Relaxed structures: GaAl5P6

In GaAl5P6, one P atom in 18 (site 2 of 6) was replaced by Se or Sn. All runs used one cell of 36 atoms, in which the atoms and the lattice relaxed.

Se substituting for P (site 2 of 6) in GaAl5P6 (Cm), 1 in 18, relaxed in PBE (VASP):
36
Lattice="-2.4569 0 8.9782 -7.2197 -5.8282 -0.0373 7.2197 -5.8282 0.0373" pbc="T T T"
P 3.173 -7.786 0.905
P -4.039 -5.828 0.857
P 3.173 -3.871 0.905
P -0.177 -9.72 1.387
P -0.174 -5.828 1.365
P -0.177 -1.936 1.387
Al 1.048 -7.771 2.008
Al -6.148 -5.828 1.974
Al 1.048 -3.886 2.008
Al -2.3 -9.709 2.493
Al -2.293 -5.828 2.483
Al -2.3 -1.947 2.493
P -2.456 -7.769 3.851
P 4.769 -5.828 3.883
P -2.456 -3.887 3.851
P -5.795 -5.828 4.329
P 1.418 -7.789 4.364
P 1.418 -3.867 4.364
Al 2.618 -5.828 4.854
Al -4.566 -7.763 4.96
Al -4.566 -3.893 4.96
Ga -0.705 -7.77 5.485
Ga -7.919 -5.828 5.455
Ga -0.705 -3.886 5.485
P -0.854 -9.706 6.878
P -0.881 -5.828 6.868
P -0.854 -1.95 6.878
P -4.23 -7.761 7.326
P -4.23 -3.896 7.326
Se 3 -5.828 7.373
Al -2.909 -9.586 8.03
Al -2.989 -5.828 7.988
Al -2.909 -2.07 8.03
Al -6.337 -7.766 8.46
Al -6.337 -3.89 8.46
Al 0.747 -5.828 8.564

Sn substituting for P (site 2 of 6) in GaAl5P6 (Cm), 1 in 18, spin-polarized, relaxed in PBE (VASP):
36
Lattice="-2.5618 0 8.9934 -7.2938 -5.8556 0.0265 7.2938 -5.8556 -0.0265" pbc="T T T"
P 3.127 -7.837 0.917
P -4.103 -5.856 0.881
P 3.127 -3.874 0.917
P -0.194 -9.756 1.388
P -0.209 -5.856 1.383
P -0.194 -1.955 1.388
Al 1.015 -7.821 2.017
Al -6.234 -5.856 2.011
Al 1.015 -3.89 2.017
Al -2.333 -9.748 2.475
Al -2.341 -5.856 2.509
Al -2.333 -1.963 2.475
P 4.822 -5.856 3.784
P -2.522 -7.813 3.877
P -2.522 -3.898 3.877
P 1.383 -7.815 4.354
P -5.893 -5.856 4.382
P 1.383 -3.896 4.354
Al 2.662 -5.856 4.772
Al -4.653 -7.809 5.005
Al -4.653 -3.903 5.005
Ga -0.736 -7.777 5.488
Ga -8.035 -5.856 5.513
Ga -0.736 -3.934 5.488
P -0.872 -9.73 6.852
P -1.032 -5.856 6.882
P -0.872 -1.981 6.852
P -4.338 -7.797 7.38
Sn 2.912 -5.856 7.38
P -4.338 -3.914 7.38
Al -2.938 -9.611 8.015
Al -3.135 -5.856 8.002
Al -2.938 -2.101 8.015
Al -6.448 -7.826 8.523
Al -6.448 -3.886 8.523
Al 0.629 -5.856 8.588
